Computed properties of Pb2Sc2Te5 (Cm)

This crystal was derived from Ge2Bi2Te5 (Cm; itself made from Ge2Sb2Te5 by substitution) by replacing Ge by Pb, then replacing Bi by Sc.

Structure relaxed by PBEsol in a DFT program. Also run on that structure: r2SCAN+rVV10. Relaxed separately: the machine-learned potential SevenNet-l3i5.

Computing times, on virtual CPUs of a shared Intel Xeon (Granite Rapids) server
Method | k-points | One run
PBEsol | 6×6×4 | 2.6 min on 2 CPUs
r2SCAN+rVV10 | 6×6×4 | 4.6 min on 2 CPUs
SevenNet-l3i5 | n/a | under 1 s on 1 CPU
One run is the wall time to compute the 9-atom cell from scratch, at fixed geometry with those k-points, plus any analysis of its bands, orbitals and charges, which differs between methods.

In a related crystal, the band gap still moved on a denser k-mesh. Spin-orbit coupling is left out of the properties listed below, though the crystal holds Pb and Te. In PBEsol, the valence edge lies off the points of symmetry and was only roughly located, which at times puts the hole mass 10% or more off.

data_Pb2Sc2Te5
_symmetry_space_group_name_H-M 'Cm'
_symmetry_Int_Tables_number 8
_cell_length_a 13.328
_cell_length_b 6.145
_cell_length_c 9.516
_cell_angle_alpha 90
_cell_angle_beta 133.28
_cell_angle_gamma 90
loop_
_atom_site_label
_atom_site_fract_x
_atom_site_fract_y
_atom_site_fract_z
Pb1 0.5018 0 0.0113
Pb2 0.2861 0 0.1775
Te1 0.3905 0 0.5886
Te2 0.1786 0 0.7621
Te3 0.9851 0 0.9917
Te4 0.8244 0 0.2341
Te5 0.6201 0 0.4262
Sc1 0.108 0 0.4059
Sc2 0.9054 0 0.6027

Property | PBEsol | SevenNet-l3i5 | r2SCAN+rVV10
Band gap (eV) | 0.68 | n/a | 0.90
Formation energy (eV/atom) | −0.761 | −0.793 | n/a
Volume per atom (Å³) | 31.52 | 33.66 | n/a
Bulk modulus (GPa) | n/a | 29 | n/a
Harmonic-mean electron mass (m_e) | 0.686 | n/a | 0.700
Harmonic-mean hole mass (m_e) | 0.25 | n/a | 0.27

In PBEsol the gap is indirect; the valence edge is mainly Te p; the conduction edge is mainly Sc d.

At 0 K, SevenNet-l3i5 finds no imaginary vibration in a supercell of 36 atoms.